Relaxed structures: CoB

Biaxial strain was applied to CoB in the (001) plane. Positive strain is tensile. The atoms and the rest of the lattice relaxed, so that the only stress is the imposed one.

CoB (Pnma), relaxed in LDA (VASP):
{"group": "Pnma", "cell": {"a": 5.038, "b": 3.032, "c": 3.856}, "sites": [["B", "4c", 0.0326, 0.25, 0.6266], ["Co", "4c", 0.1764, 0.25, 0.1284]]}

CoB (Pnma), -1.6% biaxial strain in the (001) plane, relaxed in LDA (VASP):
{"group": "Pnma", "cell": {"a": 4.957, "b": 2.983, "c": 3.911}, "sites": [["B", "4c", 0.0334, 0.25, 0.6263], ["Co", "4c", 0.1751, 0.25, 0.1297]]}

CoB (Pnma), -0.8% biaxial strain in the (001) plane, relaxed in LDA (VASP):
{"group": "Pnma", "cell": {"a": 4.997, "b": 3.008, "c": 3.883}, "sites": [["B", "4c", 0.033, 0.25, 0.6265], ["Co", "4c", 0.1758, 0.25, 0.1291]]}

CoB (Pnma), +0.8% biaxial strain in the (001) plane, relaxed in LDA (VASP):
{"group": "Pnma", "cell": {"a": 5.078, "b": 3.056, "c": 3.83}, "sites": [["B", "4c", 0.0321, 0.25, 0.6266], ["Co", "4c", 0.1771, 0.25, 0.1278]]}

CoB (Pnma), +1.6% biaxial strain in the (001) plane, relaxed in LDA (VASP):
{"group": "Pnma", "cell": {"a": 5.118, "b": 3.08, "c": 3.806}, "sites": [["B", "4c", 0.0315, 0.25, 0.6266], ["Co", "4c", 0.1778, 0.25, 0.1271]]}

CoB (Pnma), +1.6% biaxial strain in the (001) plane, other dimensions held, relaxed in LDA (VASP):
{"group": "Pnma", "cell": {"a": 5.118, "b": 3.08, "c": 3.856}, "sites": [["B", "4c", 0.0318, 0.25, 0.626], ["Co", "4c", 0.1773, 0.25, 0.1277]]}
